Relaxed structures: Ga4NP2As

In Ga4NP2As, one P atom in 8 was replaced by S or Sn. All runs used one cell of 32 atoms, in which the atoms and the lattice relaxed.

S substituting for P in Ga4NP2As (P-4m2), 1 in 8, relaxed in r2SCAN:
32
Lattice="7.5124 0 0 0 -7.4882 0 -3.7562 3.7441 -10.4476" pbc="T T T"
N -1.899 -1.895 -10.44
N 1.899 -1.895 -10.44
N -1.899 1.895 -10.44
N 1.899 1.895 -10.44
Ga -1.83 -3.744 -9.573
Ga 1.83 -3.744 -9.573
Ga -1.876 0 -9.523
Ga 1.876 0 -9.523
P 0 -3.744 -8.101
S 3.756 -3.744 -8.089
P 0 0 -8.127
P 3.756 0 -8.128
Ga 0 -1.862 -6.738
Ga 3.756 -1.817 -6.666
Ga 3.756 1.817 -6.666
Ga 0 1.862 -6.738
As -1.861 -5.601 -5.222
As 1.861 -5.601 -5.222
As -1.861 -1.887 -5.222
As 1.861 -1.887 -5.222
Ga 1.878 -3.744 -3.695
Ga 5.634 -3.744 -3.695
Ga 1.882 0 -3.729
Ga 5.631 0 -3.729
P 0 0 -2.363
P 3.756 0 -2.35
P 0 -3.744 -2.324
P 3.756 -3.744 -2.314
Ga 0 -5.629 -0.946
Ga 3.756 -5.626 -0.935
Ga 0 -1.859 -0.946
Ga 3.756 -1.862 -0.935

S substituting for P in Ga4NP2As (P-4m2), 1 in 8, relaxed in PBEsol:
32
Lattice="7.5015 0 0 0 -7.4789 0 -3.7507 3.7395 -10.4174" pbc="T T T"
N -1.897 -1.891 -10.411
N 1.897 -1.891 -10.411
N -1.897 1.891 -10.411
N 1.897 1.891 -10.411
Ga -1.83 -3.739 -9.549
Ga 1.83 -3.739 -9.549
Ga -1.874 0 -9.505
Ga 1.874 0 -9.505
P 0 -3.739 -8.081
S 3.751 -3.739 -8.071
P 0 0 -8.111
P 3.751 0 -8.111
Ga 0 -1.859 -6.724
Ga 3.751 -1.817 -6.653
Ga 3.751 1.817 -6.653
Ga 0 1.859 -6.724
As -1.858 -5.593 -5.206
As 1.858 -5.593 -5.206
As -1.858 -1.886 -5.206
As 1.858 -1.886 -5.206
Ga 1.876 -3.739 -3.678
Ga 5.625 -3.739 -3.678
Ga 1.881 0 -3.716
Ga 5.621 0 -3.716
P 0 0 -2.353
P 0 -3.739 -2.312
P 3.751 -3.739 -2.299
P 3.751 0 -2.337
Ga 0 -5.622 -0.938
Ga 3.751 -5.62 -0.922
Ga 0 -1.857 -0.938
Ga 3.751 -1.859 -0.922

Sn substituting for P in Ga4NP2As (P-4m2), 1 in 8, relaxed in r2SCAN:
32
Lattice="7.4875 0 0 0 -7.5077 0 -3.7438 3.7538 -10.6404" pbc="T T T"
Ga -1.803 -3.754 -9.812
Ga 1.803 -3.754 -9.812
Ga -1.843 0 -9.688
Ga 1.843 0 -9.688
P 0 -3.754 -8.251
P 0 0 -8.253
P 3.744 0 -8.27
Sn 3.744 -3.754 -8.171
Ga 0 -1.866 -6.868
Ga 0 1.866 -6.868
Ga 3.744 -1.712 -6.664
Ga 3.744 1.712 -6.664
As -1.817 -1.829 -5.274
As 1.817 -1.829 -5.274
As -1.817 1.829 -5.274
As 1.817 1.829 -5.274
Ga 1.857 -3.754 -3.828
Ga 5.63 -3.754 -3.828
Ga 1.827 0 -3.711
Ga 5.661 0 -3.711
P 3.744 -3.754 -2.485
P 0 -3.754 -2.41
P 3.744 0 -2.379
P 0 0 -2.287
Ga 0 -5.598 -0.964
Ga 3.744 -5.579 -1.035
Ga 0 -1.91 -0.964
Ga 3.744 -1.929 -1.035
N 1.916 -5.575 -0.056
N 5.572 -5.575 -0.056
N 1.916 -1.932 -0.056
N 5.572 -1.932 -0.056

Sn substituting for P in Ga4NP2As (P-4m2), 1 in 8, relaxed in PBEsol:
32
Lattice="7.4639 0 0 0 -7.4943 0 -3.7319 3.7472 -10.6319" pbc="T T T"
Ga -1.802 -3.747 -9.821
Ga 1.802 -3.747 -9.821
Ga -1.836 0 -9.688
Ga 1.836 0 -9.688
P 0 -3.747 -8.25
P 0 0 -8.253
P 3.732 0 -8.274
Sn 3.732 -3.747 -8.15
Ga 0 -1.863 -6.874
Ga 0 1.863 -6.874
Ga 3.732 -1.692 -6.655
Ga 3.732 1.692 -6.655
As -1.805 -1.822 -5.27
As 1.805 -1.822 -5.27
As -1.805 1.822 -5.27
As 1.805 1.822 -5.27
Ga 1.85 -3.747 -3.825
Ga 5.614 -3.747 -3.825
Ga 1.817 0 -3.697
Ga 5.647 0 -3.697
P 3.732 -3.747 -2.485
P 0 -3.747 -2.407
P 3.732 0 -2.37
P 0 0 -2.27
Ga 0 -5.584 -0.953
Ga 3.732 -5.566 -1.03
Ga 0 -1.91 -0.953
Ga 3.732 -1.928 -1.03
N 1.908 -5.564 -0.056
N 5.555 -5.564 -0.056
N 1.908 -1.93 -0.056
N 5.555 -1.93 -0.056
